Crystal record: CaTiIrIn (F-43m)

This crystal was built from MgTiIrIn (F-43m) by replacing Mg by Ca.

Structure relaxed by PBEsol in the program Quantum ESPRESSO. Also run on that structure: the hybrid HSE06 (VASP). Relaxed separately: the machine-learned potential PET-OMat-S and r2SCAN (GPAW).

Computing times, on virtual CPUs of a shared Intel Xeon server
Method | k-points | One run
PBEsol (Quantum ESPRESSO) | 8×8×8 | 2.2 min on 1 CPU
r2SCAN (GPAW) | 8×8×8 | not given
r2SCANh (VASP) | 5×5×5 | not given
HSE06 (VASP) | 5×5×5 | not given
PET-OMat-S | n/a | under 1 s on 1 CPU
PBEsol+DMFT (w2dynamics) | 16×16×16 | not given
One run is the wall time to compute the 4-atom cell from scratch, at fixed geometry with those k-points, plus any analysis of its bands, orbitals and charges, which differs between methods. DMFT's k-points and times are for primitive cells, which can have fewer atoms, and one run covers its bands and all the iterations of its loop.

Spin-orbit coupling is left out of the properties listed below, though the crystal holds Ir.

The crystal is cubic (F-43m). Its primitive cell in extended XYZ format, in Å:
4
Lattice="0 3.2901 3.2901 3.2901 0 3.2901 3.2901 3.2901 0" pbc="T T T"
Ca 0 0 0
Ti 4.935 4.935 4.935
In 1.645 1.645 1.645
Ir 3.29 3.29 3.29

Property | Method and value
Band gap (eV) | PBEsol gives 0.69, HSE06 gives 1.24, r2SCAN gives 0.82
Formation energy (eV/atom) | PBEsol gives −0.313, PET-OMat-S gives −0.271, r2SCAN gives −0.378
Volume per atom (Å³) | PBEsol gives 17.81, PET-OMat-S gives 18.58, r2SCAN gives 18.28
Bulk modulus (GPa) | PET-OMat-S gives 110, r2SCAN gives 124
Harmonic-mean electron mass (m_e) | r2SCAN gives 1.210
Harmonic-mean hole mass (m_e) | r2SCAN gives 1.02
Shear modulus (GPa) | PET-OMat-S gives 25, r2SCAN gives 33
Debye temperature from elasticity (K) | PET-OMat-S gives 214, r2SCAN gives 246
Highest TO phonon at Γ (cm⁻¹) | PBEsol gives 267, PET-OMat-S gives 253, r2SCAN gives 269

In PBEsol the gap is indirect; the valence edge is mainly Ti d; the conduction edge is mainly Ti d. Dynamical mean-field theory (PBEsol+DMFT in w2dynamics; U = 3.7 eV and J = 0.57 eV on Ti d) describes the paramagnet at 600 K. Such results depend on U and J, and a gap is typically 0.6 eV off. The paramagnet is an insulator, whose states are 46% Ti d just below the gap and 69% just above. It has a gap of about 0.6 eV and no large unscreened d moment.

At 0 K, PBEsol finds no imaginary vibration at the zone centre.